Relaxed structures: Nb2W3Mo4

Biaxial strain was applied to Nb2W3Mo4 in the (0001) plane. Positive strain is tensile. Indices refer to the conventional cell of the ordered crystal (P-3m1). The atoms and the rest of the lattice relaxed, so that the only stress is the imposed one.

Nb2W3Mo4 (P-3m1), -1% biaxial strain in the (0001) plane, relaxed in r2SCAN:
{"group": "P-3m1", "cell": {"a": 4.447, "c": 8.416}, "sites": [["Mo", "2c", 0, 0, 0.3375], ["Mo", "2d", "1/3", "2/3", 0.888], ["Nb", "2d", "1/3", "2/3", 0.2209], ["W", "1a", 0, 0, 0], ["W", "2d", "1/3", "2/3", 0.5592]]}

Nb2W3Mo4 (P-3m1), -1% biaxial strain in the (0001) plane, relaxed in PBEsol:
{"group": "P-3m1", "cell": {"a": 4.417, "c": 8.363}, "sites": [["Mo", "2c", 0, 0, 0.3368], ["Mo", "2d", "1/3", "2/3", 0.8882], ["Nb", "2d", "1/3", "2/3", 0.221], ["W", "1a", 0, 0, 0], ["W", "2d", "1/3", "2/3", 0.5587]]}

Nb2W3Mo4 (P-3m1), -1% biaxial strain in the (0001) plane, relaxed in HSE06:
{"group": "P-3m1", "cell": {"a": 4.428, "c": 8.394}, "sites": [["Mo", "2c", 0, 0, 0.3381], ["Mo", "2d", "1/3", "2/3", 0.8879], ["Nb", "2d", "1/3", "2/3", 0.2203], ["W", "1a", 0, 0, 0], ["W", "2d", "1/3", "2/3", 0.5603]]}

Nb2W3Mo4 (P-3m1), -1% biaxial strain in the (0001) plane, relaxed in HISS:
{"group": "P-3m1", "cell": {"a": 4.417, "c": 8.395}, "sites": [["Mo", "2c", 0, 0, 0.3386], ["Mo", "2d", "1/3", "2/3", 0.8879], ["Nb", "2d", "1/3", "2/3", 0.2203], ["W", "1a", 0, 0, 0], ["W", "2d", "1/3", "2/3", 0.561]]}

Nb2W3Mo4 (P-3m1), -0.5% biaxial strain in the (0001) plane, relaxed in r2SCAN:
{"group": "P-3m1", "cell": {"a": 4.469, "c": 8.371}, "sites": [["Mo", "2c", 0, 0, 0.3373], ["Mo", "2d", "1/3", "2/3", 0.888], ["Nb", "2d", "1/3", "2/3", 0.2209], ["W", "1a", 0, 0, 0], ["W", "2d", "1/3", "2/3", 0.5592]]}

Nb2W3Mo4 (P-3m1), -0.5% biaxial strain in the (0001) plane, relaxed in PBEsol:
{"group": "P-3m1", "cell": {"a": 4.44, "c": 8.321}, "sites": [["Mo", "2c", 0, 0, 0.3368], ["Mo", "2d", "1/3", "2/3", 0.8882], ["Nb", "2d", "1/3", "2/3", 0.221], ["W", "1a", 0, 0, 0], ["W", "2d", "1/3", "2/3", 0.5588]]}

Nb2W3Mo4 (P-3m1), -0.5% biaxial strain in the (0001) plane, relaxed in HSE06:
{"group": "P-3m1", "cell": {"a": 4.45, "c": 8.347}, "sites": [["Mo", "2c", 0, 0, 0.338], ["Mo", "2d", "1/3", "2/3", 0.8879], ["Nb", "2d", "1/3", "2/3", 0.2204], ["W", "1a", 0, 0, 0], ["W", "2d", "1/3", "2/3", 0.5603]]}

Nb2W3Mo4 (P-3m1), -0.5% biaxial strain in the (0001) plane, relaxed in HISS:
{"group": "P-3m1", "cell": {"a": 4.44, "c": 8.345}, "sites": [["Mo", "2c", 0, 0, 0.3385], ["Mo", "2d", "1/3", "2/3", 0.8879], ["Nb", "2d", "1/3", "2/3", 0.2203], ["W", "1a", 0, 0, 0], ["W", "2d", "1/3", "2/3", 0.561]]}

Nb2W3Mo4 (P-3m1), +0.5% biaxial strain in the (0001) plane, relaxed in r2SCAN:
{"group": "P-3m1", "cell": {"a": 4.514, "c": 8.289}, "sites": [["Mo", "2c", 0, 0, 0.3371], ["Mo", "2d", "1/3", "2/3", 0.888], ["Nb", "2d", "1/3", "2/3", 0.221], ["W", "1a", 0, 0, 0], ["W", "2d", "1/3", "2/3", 0.5592]]}

Nb2W3Mo4 (P-3m1), +0.5% biaxial strain in the (0001) plane, relaxed in PBEsol:
{"group": "P-3m1", "cell": {"a": 4.484, "c": 8.238}, "sites": [["Mo", "2c", 0, 0, 0.3366], ["Mo", "2d", "1/3", "2/3", 0.8882], ["Nb", "2d", "1/3", "2/3", 0.221], ["W", "1a", 0, 0, 0], ["W", "2d", "1/3", "2/3", 0.5588]]}

Nb2W3Mo4 (P-3m1), +0.5% biaxial strain in the (0001) plane, relaxed in HSE06:
{"group": "P-3m1", "cell": {"a": 4.495, "c": 8.263}, "sites": [["Mo", "2c", 0, 0, 0.3377], ["Mo", "2d", "1/3", "2/3", 0.8878], ["Nb", "2d", "1/3", "2/3", 0.2204], ["W", "1a", 0, 0, 0], ["W", "2d", "1/3", "2/3", 0.5603]]}

Nb2W3Mo4 (P-3m1), +0.5% biaxial strain in the (0001) plane, relaxed in HISS:
{"group": "P-3m1", "cell": {"a": 4.484, "c": 8.258}, "sites": [["Mo", "2c", 0, 0, 0.3383], ["Mo", "2d", "1/3", "2/3", 0.8878], ["Nb", "2d", "1/3", "2/3", 0.2203], ["W", "1a", 0, 0, 0], ["W", "2d", "1/3", "2/3", 0.561]]}

Nb2W3Mo4 (P-3m1), +1% biaxial strain in the (0001) plane, relaxed in r2SCAN:
{"group": "P-3m1", "cell": {"a": 4.536, "c": 8.25}, "sites": [["Mo", "2c", 0, 0, 0.337], ["Mo", "2d", "1/3", "2/3", 0.888], ["Nb", "2d", "1/3", "2/3", 0.221], ["W", "1a", 0, 0, 0], ["W", "2d", "1/3", "2/3", 0.5593]]}

Nb2W3Mo4 (P-3m1), +1% biaxial strain in the (0001) plane, relaxed in PBEsol:
{"group": "P-3m1", "cell": {"a": 4.507, "c": 8.197}, "sites": [["Mo", "2c", 0, 0, 0.3365], ["Mo", "2d", "1/3", "2/3", 0.8882], ["Nb", "2d", "1/3", "2/3", 0.221], ["W", "1a", 0, 0, 0], ["W", "2d", "1/3", "2/3", 0.5588]]}

Nb2W3Mo4 (P-3m1), +1% biaxial strain in the (0001) plane, relaxed in HSE06:
{"group": "P-3m1", "cell": {"a": 4.517, "c": 8.226}, "sites": [["Mo", "2c", 0, 0, 0.3377], ["Mo", "2d", "1/3", "2/3", 0.8878], ["Nb", "2d", "1/3", "2/3", 0.2204], ["W", "1a", 0, 0, 0], ["W", "2d", "1/3", "2/3", 0.5604]]}

Nb2W3Mo4 (P-3m1), +1% biaxial strain in the (0001) plane, relaxed in HISS:
{"group": "P-3m1", "cell": {"a": 4.507, "c": 8.218}, "sites": [["Mo", "2c", 0, 0, 0.3381], ["Mo", "2d", "1/3", "2/3", 0.8878], ["Nb", "2d", "1/3", "2/3", 0.2203], ["W", "1a", 0, 0, 0], ["W", "2d", "1/3", "2/3", 0.561]]}

Nb2W3Mo4 (P-3m1), +1% biaxial strain in the (0001) plane, other dimensions held, relaxed in r2SCAN:
{"group": "P-3m1", "cell": {"a": 4.536, "c": 8.329}, "sites": [["Mo", "2c", 0, 0, 0.3373], ["Mo", "2d", "1/3", "2/3", 0.8879], ["Nb", "2d", "1/3", "2/3", 0.221], ["W", "1a", 0, 0, 0], ["W", "2d", "1/3", "2/3", 0.5593]]}

Nb2W3Mo4 (P-3m1), +1% biaxial strain in the (0001) plane, other dimensions held, relaxed in PBEsol:
{"group": "P-3m1", "cell": {"a": 4.507, "c": 8.279}, "sites": [["Mo", "2c", 0, 0, 0.3367], ["Mo", "2d", "1/3", "2/3", 0.8881], ["Nb", "2d", "1/3", "2/3", 0.2211], ["W", "1a", 0, 0, 0], ["W", "2d", "1/3", "2/3", 0.5589]]}

Nb2W3Mo4 (P-3m1), +1% biaxial strain in the (0001) plane, other dimensions held, relaxed in HSE06:
{"group": "P-3m1", "cell": {"a": 4.517, "c": 8.304}, "sites": [["Mo", "2c", 0, 0, 0.3379], ["Mo", "2d", "1/3", "2/3", 0.8877], ["Nb", "2d", "1/3", "2/3", 0.2204], ["W", "1a", 0, 0, 0], ["W", "2d", "1/3", "2/3", 0.5605]]}

Nb2W3Mo4 (P-3m1), +1% biaxial strain in the (0001) plane, other dimensions held, relaxed in HISS:
{"group": "P-3m1", "cell": {"a": 4.507, "c": 8.3}, "sites": [["Mo", "2c", 0, 0, 0.3384], ["Mo", "2d", "1/3", "2/3", 0.8878], ["Nb", "2d", "1/3", "2/3", 0.2203], ["W", "1a", 0, 0, 0], ["W", "2d", "1/3", "2/3", 0.5612]]}
